Computed properties of RhCo3Pt2 (P-3m1)

The starting structure is that of Co (Fm-3m), with 1/3 of the Co replaced by Pt and 1/6 of the Co replaced by Rh in one ordered arrangement.

Method
VASP relaxed the cell in r2SCAN, with PBE PAW potentials (Co, Rh_pv, Pt), a 450 eV cutoff, Gaussian smearing of 0.1 eV. That geometry also served for SOGGA (VASP). A copy was also relaxed with PBEsol (Quantum ESPRESSO) and the machine-learned potential PET-OMat-S.

Computing times, on virtual CPUs of a shared Intel Xeon server
Method | k-points | One run
r2SCAN (VASP) | 15×15×3 | not given
r2SCAN (GPAW) | 15×15×3 | 8.3 min on 8 CPUs
PBEsol (Quantum ESPRESSO) | 15×15×3 | not given
SOGGA (VASP) | 15×15×3 | not given
PET-OMat-S | n/a | under 1 s on 1 CPU
PBEsol+DMFT (w2dynamics) | 14×14×4 | not given
One run is the wall time to compute the 6-atom cell from scratch, at fixed geometry with those k-points, plus any analysis of its bands, orbitals and charges, which differs between methods. DMFT's k-points and times are for primitive cells, which can have fewer atoms, and one run covers its bands and all the iterations of its loop.

SOGGA is a GGA for solids, which keeps the gradient expansion to second order. The density of states is a broadened average over interpolated bands, and can be 20% or more from the value at the Fermi level itself. Bulk RhCo3Pt2 was computed with parallel spins. At its relaxed geometry under PBEsol, the lower of two antiparallel starts ends about 20 meV per magnetic atom higher, and no other order was tried.

Structure
The crystal is trigonal (P-3m1). Its primitive cell in POSCAR format:
RhCo3Pt2
1.0
2.6719 0 0
-1.336 2.314 0
0 0 12.7758
Co Rh Pt
3 1 2
Direct
0.3333 0.6667 0.1625
0.6667 0.3333 0.8375
0 0 0.5
0 0 0
0.6667 0.3333 0.3321
0.3333 0.6667 0.6679

Properties
Property | r2SCAN | PBEsol | PET-OMat-S | SOGGA
Formation energy (eV/atom) | −0.028 | 0.020 | 0.002 | n/a
Spin moment per atom (μB) | 1.21 | 1.14 | n/a | 1.14
Volume per atom (Å³) | 13.16 | 12.84 | 13.34 | n/a
Bulk modulus (GPa) | n/a | n/a | 174 | n/a
Density of states at E_F (states/eV per atom) | 1.03 | 1.13 | n/a | 1.20

It has no band gap in r2SCAN, and the states at the Fermi level are mainly Co d. Dynamical mean-field theory (PBEsol+DMFT in w2dynamics; U = 7.3 eV and J = 0.88 eV on Co d; U = 4.5 eV and J = 0.67 eV on Rh d) describes the paramagnet at 600 K. Such results depend on U and J. The paramagnet is a metal whose quasiparticles are damped, so its mass enhancement is rough. It has a mass enhancement of 3.1 and unscreened d moments of up to 1.5 μB.

Stability
At 0 K, PET-OMat-S finds no imaginary vibration at the zone centre.